Relaxed structures: PdS2

One point defect at a time was put into PdS2: Pd-on-S antisite; Pd vacancy; Pd interstitial. The perfect cell has 24 atoms. Its lattice was held, and the atoms relaxed.

PdS2 (Pbca), relaxed in LDA (VASP):
{"group": "Pbca", "cell": {"a": 5.465, "b": 5.526, "c": 7.002}, "sites": [["Pd", "4a", 0, 0, 0], ["S", "8c", 0.1061, 0.1105, 0.4134]]}

A neutral Pd-on-S antisite in PdS2 (Pbca), 24-atom cell, relaxed in LDA (VASP):
24
Lattice="-5.4651 5.5259 0 -5.4651 -5.5259 0 5.4651 0 7.0021" pbc="T T T"
Pd 0.082 -0.009 0.193
S -5.967 -2.056 0.46
S -2.129 0.606 0.537
S -5.981 3.293 0.607
Pd -7.2 0.531 1.24
S -3.42 -2.193 2.773
S -5.14 0.639 2.759
S 0.48 0.585 2.908
S -3.425 3.382 2.947
Pd -2.864 -0.003 3.278
Pd -0.135 -2.744 3.519
Pd -0.108 2.756 3.465
Pd 2.623 -0.002 3.649
S -2.291 -3.321 4.14
S -6.102 -0.622 4.118
S -0.749 -0.583 4.149
S -2.263 2.09 4.072
S 2.307 -0.667 6.239
S 0.671 2.22 6.287
S 0.683 -3.449 6.428
Pd 0.143 -0.004 6.615
S -3.129 -0.441 6.742
Pd -2.641 -2.74 6.931
Pd -2.633 2.732 6.971

A neutral Pd vacancy in PdS2 (Pbca), 24-atom cell, relaxed in LDA (VASP):
23
Lattice="-5.4651 5.5259 0 -5.4651 -5.5259 0 5.4651 0 7.0021" pbc="T T T"
Pd -2.733 -2.763 0
Pd -5.465 0 0
Pd 0 0 0
Pd -2.733 2.763 0
S -6.035 -2.141 0.621
S -7.615 0.609 0.612
S -2.174 0.59 0.646
S -6.048 3.355 0.615
S 0.566 0.655 2.675
S -3.343 3.36 2.782
S -3.267 -2.192 3.011
S -4.953 0.547 3.089
Pd 0 -2.763 3.501
Pd -2.733 0 3.501
Pd 0 2.763 3.501
S -0.512 -0.547 3.913
S -2.198 2.192 3.991
S -2.122 -3.36 4.22
S -6.031 -0.655 4.327
S 0.583 -3.355 6.387
S -3.291 -0.59 6.356
S 2.15 -0.609 6.39
S 0.57 2.141 6.382

A neutral Pd interstitial in PdS2 (Pbca), 24-atom cell, relaxed in LDA (VASP):
25
Lattice="-5.4651 5.5259 0 -5.4651 -5.5259 0 5.4651 0 7.0021" pbc="T T T"
Pd -5.512 0.085 0.049
Pd -0.08 0.12 0.2
Pd -2.834 2.859 0.474
S -6.039 -2.071 0.708
S -2.262 0.628 0.71
S -7.627 0.775 0.669
S -6.185 3.46 0.65
S -3.293 -2.232 2.654
S -4.878 0.529 2.793
S 0.613 0.51 2.817
S -3.258 3.274 2.894
Pd -5.486 -2.845 3.286
Pd -2.676 -0.055 3.259
Pd -5.401 2.679 3.409
Pd -2.69 5.41 3.443
S -2.022 -3.54 3.962
S -5.991 -0.705 4.045
S -0.581 -0.699 4.019
S -2.096 2.034 4.105
Pd -3.457 -2.09 4.984
S 2.095 -0.487 6.336
S 0.45 -3.306 6.404
S 0.544 2.259 6.53
S -3.427 -0.526 6.673
Pd 2.639 -2.661 6.921
